Relaxed structures: Al3P2As

Hydrostatic pressure was applied to Al3P2As. The atoms and the lattice relaxed at each pressure.

Al3P2As (P3m1), relaxed in optB88-vdW (CP2K):
{"group": "P3m1", "cell": {"a": 3.937, "c": 9.649}, "sites": [["Al", "1a", 0, 0, 0.6599], ["Al", "1b", "1/3", "2/3", 0.007], ["Al", "1c", "2/3", "1/3", 0.3334], ["As", "1a", 0, 0, 0.916], ["P", "1b", "1/3", "2/3", 0.2535], ["P", "1c", "2/3", "1/3", 0.5803]]}

Al3P2As (P3m1), at 1 GPa, relaxed in PBEsol (VASP):
{"group": "P3m1", "cell": {"a": 3.901, "c": 9.559}, "sites": [["Al", "1a", 0, 0, 0.6599], ["Al", "1b", "1/3", "2/3", 0.0068], ["Al", "1c", "2/3", "1/3", 0.3333], ["As", "1a", 0, 0, 0.9156], ["P", "1b", "1/3", "2/3", 0.2537], ["P", "1c", "2/3", "1/3", 0.5805]]}

Al3P2As (P3m1), at 1 GPa, relaxed in optB88-vdW (CP2K):
{"group": "P3m1", "cell": {"a": 3.921, "c": 9.608}, "sites": [["Al", "1a", 0, 0, 0.6598], ["Al", "1b", "1/3", "2/3", 0.007], ["Al", "1c", "2/3", "1/3", 0.3334], ["As", "1a", 0, 0, 0.9159], ["P", "1b", "1/3", "2/3", 0.2536], ["P", "1c", "2/3", "1/3", 0.5803]]}

Al3P2As (P3m1), at 2 GPa, relaxed in PBEsol (VASP):
{"group": "P3m1", "cell": {"a": 3.887, "c": 9.523}, "sites": [["Al", "1a", 0, 0, 0.6599], ["Al", "1b", "1/3", "2/3", 0.0069], ["Al", "1c", "2/3", "1/3", 0.3333], ["As", "1a", 0, 0, 0.9155], ["P", "1b", "1/3", "2/3", 0.2538], ["P", "1c", "2/3", "1/3", 0.5806]]}

Al3P2As (P3m1), at 2 GPa, relaxed in optB88-vdW (CP2K):
{"group": "P3m1", "cell": {"a": 3.905, "c": 9.57}, "sites": [["Al", "1a", 0, 0, 0.6598], ["Al", "1b", "1/3", "2/3", 0.007], ["Al", "1c", "2/3", "1/3", 0.3334], ["As", "1a", 0, 0, 0.9158], ["P", "1b", "1/3", "2/3", 0.2537], ["P", "1c", "2/3", "1/3", 0.5804]]}

Al3P2As (P3m1), at 4 GPa, relaxed in PBEsol (VASP):
{"group": "P3m1", "cell": {"a": 3.859, "c": 9.455}, "sites": [["Al", "1a", 0, 0, 0.6598], ["Al", "1b", "1/3", "2/3", 0.007], ["Al", "1c", "2/3", "1/3", 0.3333], ["As", "1a", 0, 0, 0.9154], ["P", "1b", "1/3", "2/3", 0.2539], ["P", "1c", "2/3", "1/3", 0.5806]]}

Al3P2As (P3m1), at 4 GPa, relaxed in LDA (GPAW):
{"group": "P3m1", "cell": {"a": 3.835, "c": 9.396}, "sites": [["Al", "1a", 0, 0, 0.6601], ["Al", "1b", "1/3", "2/3", 0.0066], ["Al", "1c", "2/3", "1/3", 0.3333], ["As", "1a", 0, 0, 0.9154], ["P", "1b", "1/3", "2/3", 0.2537], ["P", "1c", "2/3", "1/3", 0.5808]]}

Al3P2As (P3m1), at 4 GPa, relaxed in optB88-vdW (CP2K):
{"group": "P3m1", "cell": {"a": 3.876, "c": 9.5}, "sites": [["Al", "1a", 0, 0, 0.6598], ["Al", "1b", "1/3", "2/3", 0.0071], ["Al", "1c", "2/3", "1/3", 0.3334], ["As", "1a", 0, 0, 0.9156], ["P", "1b", "1/3", "2/3", 0.2538], ["P", "1c", "2/3", "1/3", 0.5804]]}
